Relaxed structures: Ag2ZnSnS4

The amount of Cr in Ag2ZnSnS4 was varied, by putting it in place of one Ag atom in cells of 40 and 16 atoms. In each cell the atoms and the lattice relaxed.

Cr substituting for Ag in Ag2ZnSnS4 (I-42m), 10% Cr, spin-polarized, relaxed in r2SCAN:
{"group": "I-4", "cell": {"a": 12.28, "c": 12.132}, "sites": [["Ag", "2c", 0, 0.5, 0.25], ["Ag", "8g", 0.0975, 0.1991, 0.2498], ["Ag", "8g", 0.1004, 0.2028, 0.7486], ["Cr", "2d", 0, 0.5, 0.75], ["S", "8g", 0.0437, 0.3555, 0.6192], ["S", "8g", 0.0476, 0.8541, 0.8842], ["S", "8g", 0.053, 0.8458, 0.3865], ["S", "8g", 0.0542, 0.3513, 0.1144], ["S", "8g", 0.247, 0.7506, 0.6154], ["Sn", "2b", 0, 0, 0.5], ["Sn", "8g", 0.0991, 0.7004, 0.9992], ["Zn", "2a", 0, 0, 0], ["Zn", "8g", 0.1014, 0.6994, 0.5017]]}

Cr substituting for Ag in Ag2ZnSnS4 (I-42m), 10% Cr, spin-polarized, relaxed in PBEsol:
{"group": "I-4", "cell": {"a": 12.257, "c": 11.811}, "sites": [["Ag", "2c", 0, 0.5, 0.25], ["Ag", "8g", 0.097, 0.1973, 0.251], ["Ag", "8g", 0.0988, 0.2065, 0.7472], ["Cr", "2d", 0, 0.5, 0.75], ["S", "8g", 0.0411, 0.3581, 0.6216], ["S", "8g", 0.0466, 0.8552, 0.881], ["S", "8g", 0.0553, 0.8453, 0.3832], ["S", "8g", 0.0554, 0.3507, 0.119], ["S", "8g", 0.2453, 0.7498, 0.6195], ["Sn", "2b", 0, 0, 0.5], ["Sn", "8g", 0.0989, 0.7012, 0.0003], ["Zn", "2a", 0, 0, 0], ["Zn", "8g", 0.1026, 0.699, 0.5007]]}

Cr substituting for Ag in Ag2ZnSnS4 (I-42m), 25% Cr, spin-polarized, relaxed in r2SCAN:
16
Lattice="2.7439 -2.7491 -6.0233 -2.7439 2.7491 -6.0233 5.4951 5.5055 0" pbc="T T T"
Cr 2.746 0.002 -9.033
Ag 0.002 2.751 -8.983
S 1.456 1.344 -7.459
S 4.063 4.065 -7.41
Zn 2.744 -2.71 -6.022
Zn 2.747 2.714 -6.022
Sn 0.022 5.516 -6.026
Sn 5.477 5.491 -6.026
S 1.411 -1.396 -4.623
S 4.08 1.4 -4.623
S -1.361 1.488 -4.601
S 1.365 4.014 -4.601
Ag 2.749 5.504 -3.062
Ag 5.493 2.755 -3.015
S 1.292 1.409 -1.436
S 4.18 4.193 -1.386

Cr substituting for Ag in Ag2ZnSnS4 (I-42m), 25% Cr, spin-polarized, relaxed in PBEsol:
16
Lattice="2.7385 -2.7465 -5.8524 -2.7385 2.7465 -5.8524 5.4987 5.5148 0" pbc="T T T"
Ag 0.005 2.752 -8.698
S 1.498 1.349 -7.303
S 4.045 4.039 -7.243
Sn 5.478 5.486 -5.861
Zn 2.724 -2.693 -5.847
Zn 2.764 2.704 -5.847
S 1.425 -1.402 -4.436
S 4.063 1.413 -4.436
S -1.368 1.528 -4.418
S 1.379 3.976 -4.418
Ag 2.755 5.509 -3.01
Cr 0.005 2.752 -2.936
Ag 5.493 2.763 -2.925
S 1.252 1.408 -1.451
S 4.203 4.233 -1.391
Sn 2.77 2.786 -0.009
